Relaxed structures: RbBr

The outermost plane of Rb on both faces of a (001) film of RbBr was replaced by K, Ag or Cs. The film has 6 atoms in its cell. They relaxed, at the in-plane lattice that an earlier step gave it.

A (001) film of RbBr, about 10 Å thick, relaxed in PBEsol (GPAW):
6
Lattice="4.8385 0 0 0 4.8385 0 0 0 19.8139" pbc="T T F"
Br 0 0 6.486
Rb 2.419 2.419 6.521
Rb 0 0 9.907
Br 2.419 2.419 9.907
Br 0 0 13.328
Rb 2.419 2.419 13.293

A (001) film of RbBr, about 10 Å thick, with K for the outermost Rb, relaxed in PBEsol (GPAW):
6
Lattice="4.8385 0 0 0 4.8385 0 0 0 19.8422" pbc="T T F"
Br 0 0 6.55
K 2.419 2.419 6.66
Rb 0 0 9.921
Br 2.419 2.419 9.921
K 2.419 2.419 13.182
Br 0 0 13.292

A (001) film of RbBr, about 10 Å thick, with Ag for the outermost Rb, relaxed in PBEsol (GPAW):
6
Lattice="4.8385 0 0 0 4.8385 0 0 0 19.8422" pbc="T T F"
Br 0 0 6.753
Ag 2.419 2.419 7.247
Rb 0 0 9.921
Br 2.419 2.419 9.921
Ag 2.419 2.419 12.595
Br 0 0 13.089

A (001) film of RbBr, about 10 Å thick, with Cs for the outermost Rb, relaxed in PBEsol (GPAW):
6
Lattice="4.8385 0 0 0 4.8385 0 0 0 19.8422" pbc="T T F"
Cs 2.419 2.419 6.372
Br 0 0 6.471
Rb 0 0 9.921
Br 2.419 2.419 9.921
Br 0 0 13.371
Cs 2.419 2.419 13.47
